Crystal record: Sc4YAlN6 (C2/m)

Sc4YAlN6 was derived from Sc2InN3 (P-3m1; itself made from ScN by substitution) by replacing 50% of the In by Al in an ordered pattern, then replacing In by Y.

Method
The DFT code relaxed the cell in PBE, with the DFT code's soft PAW datasets, plane waves to 420 eV, Gaussian smearing of 0.02 eV. That geometry also served for the hybrid HSE06+D3(BJ). A copy was also relaxed with the machine-learned potential SevenNet-l3i5.

Computing times, on virtual CPUs of a shared Intel Xeon (Granite Rapids) server
Method | k-points | One run
PBE | 8×5×8 | 2.1 min on 1 CPU
r2SCAN | 8×5×8 | 68 s on 1 CPU
HSE06+D3(BJ) | 4×3×4 | 92 s on 4 CPUs
SevenNet-l3i5 | n/a | under 1 s on 1 CPU
One run is the wall time to compute the 12-atom cell from scratch, at fixed geometry with those k-points, plus any analysis of its bands, orbitals and charges, which differs between methods.

Structure
The crystal is monoclinic (C2/m). Its primitive cell in extended XYZ format, in Å:
12
Lattice="-3.1964 0 0 0 5.5584 0.0232 1.5982 -2.8118 -7.8639" pbc="T T T"
N -1.598 -1.01 -6.474
N 0 1.938 -6.592
N -1.598 2.724 -3.895
N 0 0.023 -3.946
N 0 3.757 -1.367
N -1.598 0.808 -1.248
Sc 0 3.67 -5.22
Sc -1.598 0.928 -5.215
Sc -1.598 -0.923 -2.62
Sc 0 1.819 -2.626
Al 0 0 0
Y -1.598 2.779 0.012

Y has 6 N at 2.33 to 2.34 Å; Sc has 6 N at 2.20 to 2.34 Å; Al has 6 N at 2.18 to 2.28 Å.

Properties
Band gap (eV): PBE gives 0.25, HSE06+D3(BJ) gives 1.24
Formation energy (eV/atom): PBE gives −1.631, SevenNet-l3i5 gives −1.687
Volume per atom (Å³): PBE gives 11.63, SevenNet-l3i5 gives 11.65
Bulk modulus (GPa): PBE gives 189, SevenNet-l3i5 gives 190

Stability
At 0 K, PBE finds it unstable, with imaginary vibration at the zone centre (down to 55i cm⁻¹).